Relaxed structures: Hf8C4N

In Hf8C4N, a fraction x of the Hf atoms was replaced by Zr. Every composition used one cell of 13 atoms with 8 of these sites, and the atoms and the lattice relaxed.

Hf8C4N (R-3m), relaxed in PBEsol:
{"group": "R-3m", "cell": {"a": 6.489, "c": 15.71}, "sites": [["C", "3a", 0, 0, 0], ["C", "9e", 0, 0.5, 0], ["Hf", "6c", 0, 0, 0.2544], ["Hf", "18h", 0.0072, 0.5036, 0.2531], ["N", "3b", 0, 0, 0.5]]}

Hf8C4N (R-3m), relaxed in HSE06:
{"group": "R-3m", "cell": {"a": 6.538, "c": 15.838}, "sites": [["C", "3a", 0, 0, 0], ["C", "9e", 0, 0.5, 0], ["Hf", "6c", 0, 0, 0.2556], ["Hf", "18h", 0.008, 0.504, 0.2537], ["N", "3b", 0, 0, 0.5]]}

Hf8C4N (R-3m), relaxed in HISS:
{"group": "R-3m", "cell": {"a": 6.523, "c": 15.806}, "sites": [["C", "3a", 0, 0, 0], ["C", "9e", 0, 0.5, 0], ["Hf", "6c", 0, 0, 0.2558], ["Hf", "18h", 0.008, 0.504, 0.2537], ["N", "3b", 0, 0, 0.5]]}

Hf6Zr2C4N (C2/m), relaxed in PBEsol:
{"group": "C2/m", "cell": {"a": 11.241, "b": 6.489, "c": 6.426, "beta": 124.49}, "sites": [["C", "2a", 0, 0, 0], ["C", "2b", 0, 0.5, 0], ["C", "4f", 0.25, 0.25, 0.5], ["Hf", "4i", 0.2442, 0.5, 0.2542], ["Hf", "8j", 0.0081, 0.2549, 0.2542], ["N", "2d", 0, 0.5, 0.5], ["Zr", "4i", 0.2495, 0.5, 0.7458]]}

Hf6Zr2C4N (C2/m), relaxed in HSE06:
{"group": "C2/m", "cell": {"a": 11.319, "b": 6.535, "c": 6.476, "beta": 124.55}, "sites": [["C", "2a", 0, 0, 0], ["C", "2b", 0, 0.5, 0], ["C", "4f", 0.25, 0.25, 0.5], ["Hf", "4i", 0.2433, 0.5, 0.2552], ["Hf", "8j", 0.0084, 0.2554, 0.2538], ["N", "2d", 0, 0.5, 0.5], ["Zr", "4i", 0.2495, 0.5, 0.7432]]}

Hf6Zr2C4N (C2/m), relaxed in HISS:
{"group": "C2/m", "cell": {"a": 11.301, "b": 6.521, "c": 6.463, "beta": 124.54}, "sites": [["C", "2a", 0, 0, 0], ["C", "2b", 0, 0.5, 0], ["C", "4f", 0.25, 0.25, 0.5], ["Hf", "4i", 0.243, 0.5, 0.2555], ["Hf", "8j", 0.0086, 0.2552, 0.2538], ["N", "2d", 0, 0.5, 0.5], ["Zr", "4i", 0.2496, 0.5, 0.7435]]}

Hf4Zr4C4N (C2/m), relaxed in PBEsol:
{"group": "C2/m", "cell": {"a": 11.177, "b": 6.55, "c": 6.542, "beta": 125.26}, "sites": [["C", "2a", 0, 0, 0], ["C", "2b", 0, 0.5, 0], ["C", "4f", 0.25, 0.25, 0.5], ["Hf", "4i", 0.2444, 0.5, 0.2575], ["Hf", "4i", 0.2493, 0.5, 0.7343], ["N", "2d", 0, 0.5, 0.5], ["Zr", "8j", 0.0014, 0.2558, 0.2467]]}

Hf4Zr4C4N (C2/m), relaxed in HSE06:
{"group": "C2/m", "cell": {"a": 11.26, "b": 6.586, "c": 6.579, "beta": 125.26}, "sites": [["C", "2a", 0, 0, 0], ["C", "2b", 0, 0.5, 0], ["C", "4f", 0.25, 0.25, 0.5], ["Hf", "4i", 0.2436, 0.5, 0.258], ["Hf", "4i", 0.2495, 0.5, 0.7341], ["N", "2d", 0, 0.5, 0.5], ["Zr", "8j", 0.0027, 0.2566, 0.247]]}

Hf4Zr4C4N (C2/m), relaxed in HISS:
{"group": "C2/m", "cell": {"a": 11.241, "b": 6.576, "c": 6.57, "beta": 125.28}, "sites": [["C", "2a", 0, 0, 0], ["C", "2b", 0, 0.5, 0], ["C", "4f", 0.25, 0.25, 0.5], ["Hf", "4i", 0.2433, 0.5, 0.2583], ["Hf", "4i", 0.2497, 0.5, 0.734], ["N", "2d", 0, 0.5, 0.5], ["Zr", "8j", 0.0026, 0.2565, 0.2468]]}

HfZr7C4N (R3m), relaxed in PBEsol:
{"group": "R3m", "cell": {"a": 6.568, "c": 15.984}, "sites": [["C", "3a", 0, 0, 0.0001], ["C", "9b", 0.0021, 0.501, 0.9995], ["Hf", "3a", 0, 0, 0.2565], ["N", "3a", 0, 0, 0.5002], ["Zr", "3a", 0, 0, 0.7439], ["Zr", "9b", 0.0083, 0.5041, 0.2534], ["Zr", "9b", 0.1706, 0.3412, 0.0802]]}

HfZr7C4N (R3m), relaxed in HSE06:
{"group": "R3m", "cell": {"a": 6.6, "c": 16.082}, "sites": [["C", "3a", 0, 0, 0], ["C", "9b", 0.0018, 0.5009, 0.9996], ["Hf", "3a", 0, 0, 0.2572], ["N", "3a", 0, 0, 0.5002], ["Zr", "3a", 0, 0, 0.7431], ["Zr", "9b", 0.009, 0.5045, 0.254], ["Zr", "9b", 0.171, 0.3419, 0.0796]]}

HfZr7C4N (R3m), relaxed in HISS:
{"group": "R3m", "cell": {"a": 6.591, "c": 16.063}, "sites": [["C", "3a", 0, 0, 0], ["C", "9b", 0.0019, 0.5009, 0.9996], ["Hf", "3a", 0, 0, 0.2575], ["N", "3a", 0, 0, 0.5002], ["Zr", "3a", 0, 0, 0.7428], ["Zr", "9b", 0.0089, 0.5044, 0.254], ["Zr", "9b", 0.1709, 0.3418, 0.0795]]}

Zr8C4N (R-3m), relaxed in PBEsol:
{"group": "R-3m", "cell": {"a": 6.582, "c": 16.003}, "sites": [["C", "3a", 0, 0, 0], ["C", "9e", 0, 0.5, 0], ["N", "3b", 0, 0, 0.5], ["Zr", "6c", 0, 0, 0.2555], ["Zr", "18h", 0.0089, 0.5045, 0.2536]]}

Zr8C4N (R-3m), relaxed in HSE06:
{"group": "R-3m", "cell": {"a": 6.611, "c": 16.101}, "sites": [["C", "3a", 0, 0, 0], ["C", "9e", 0, 0.5, 0], ["N", "3b", 0, 0, 0.5], ["Zr", "6c", 0, 0, 0.2564], ["Zr", "18h", 0.0095, 0.5048, 0.2542]]}

Zr8C4N (R-3m), relaxed in HISS:
{"group": "R-3m", "cell": {"a": 6.604, "c": 16.084}, "sites": [["C", "3a", 0, 0, 0], ["C", "9e", 0, 0.5, 0], ["N", "3b", 0, 0, 0.5], ["Zr", "6c", 0, 0, 0.2567], ["Zr", "18h", 0.0094, 0.5047, 0.2542]]}
